Relaxed structures: ScNbIr6B

In ScNbIr6B, every Nb atom was replaced by Ti, V or Ta. Each began in the structure of ScNbIr6B, and the atoms and the lattice relaxed within its symmetry.

ScVIr6B (F-43m), held on the lattice of ScNbIr6B, spin-polarized, relaxed in PBE (VASP):
{"group": "F-43m", "cell": {"a": 8.039}, "sites": [["B", "4a", 0, 0, 0], ["Ir", "24f", 0, 0, 0.2595], ["Sc", "4c", 0.25, 0.25, 0.25], ["V", "4d", 0.25, 0.25, 0.75]]}
